Crystal record: KRb3SeSO6 (P3m1)

This crystal was modelled from K2SO3 (P-3m1) by replacing 50% of the S by Se in an ordered pattern, then replacing 75% of the K by Rb in an ordered pattern.

We optimised the atoms and lattice with plane-wave r2SCAN in our DFT code, keeping the symmetry. We then ran the hybrid HSE06 (our DFT code) on the result. For comparison we relaxed it with PBEsol (our DFT code).

Computing times, on virtual CPUs of a shared AMD EPYC server
Method | k-points | One run
r2SCAN (our DFT code) | 5×5×3 | 43 s on 1 CPU
PBEsol (our DFT code) | 5×5×3 | 22 s on 1 CPU
r2SCAN+D3(BJ) (our DFT code) | 5×5×3 | 26 s on 1 CPU
PBE0-1/3 (our DFT code) | 3×3×2 | 56 s on 1 CPU
HSE06 (our DFT code) | 3×3×2 | 48 s on 1 CPU
HSE06+BSE (VASP) | 5×5×4 | not given
One run is the wall time to compute the 12-atom cell from scratch, at fixed geometry with those k-points, plus any analysis of its bands, orbitals and charges, which differs between methods. The time of a method with +BSE in its name includes its semilocal bands and screening, but not the run whose gap it borrows.

The formation energy's elemental references include the S8 molecule.

data_KRb3SeSO6
_symmetry_space_group_name_H-M 'P3m1'
_symmetry_Int_Tables_number 156
_cell_length_a 6.161
_cell_length_b 6.161
_cell_length_c 7.342
_cell_angle_alpha 90
_cell_angle_beta 90
_cell_angle_gamma 120
loop_
_atom_site_label
_atom_site_fract_x
_atom_site_fract_y
_atom_site_fract_z
O1 0.19 0.3801 0.7806
O2 0.403 0.2015 0.2246
Se1 0.3333 0.6667 0.6816
S1 0.6667 0.3333 0.3077
K1 0 0 0.0067
Rb1 0 0 0.4994
Rb2 0.3333 0.6667 0.1547
Rb3 0.6667 0.3333 0.834

At 0 K, r2SCAN finds no imaginary vibration at the zone centre.

Method | Band gap (eV) | Formation energy (eV/atom) | Volume per atom (Å³) | Mean static permittivity
r2SCAN | 4.62 | −1.733 | 20.11 | 6.3
HSE06 | 5.59 | n/a | n/a | n/a
PBEsol | 4.18 | −1.653 | 19.95 | 7.5

In r2SCAN the gap is indirect; the valence edge is mainly O p and S p. PBE0-1/3 typically makes a semiconductor's gap 1.1 eV too wide. The hybrid PBE0-1/3 in our DFT code disagrees on the band gap, giving 7.06 eV. TASK in the program GPAW has no result, as it didn't converge within the allowed steps. Excitons were added by the Bethe-Salpeter equation (HSE06+BSE, in VASP), on PBEsol bands moved rigidly to the gap of HSE06. In tests, such excitons' binding energies lay up to 35% above those of published calculations. The ions are held still. In a polar crystal their screening weakens the real binding, at times severalfold if it is well under 1 eV. The equation's k-mesh and limited bands can put its refractive index 5% off, or 10% near the absorption edge. HSE06's gap is often 1 to 3 eV too narrow in a wide-gap crystal, and about 1 eV in a thin film, which puts the excitons too low by as much, and an index up to 15% too high. In HSE06+BSE, the lowest direct exciton's binding energy is 1.90 eV, the lowest bright exciton's energy is 4.07 eV and the mean refractive index at 589 nm is 1.73. The binding energy counts from the smallest direct gap, and that exciton is dark or weak.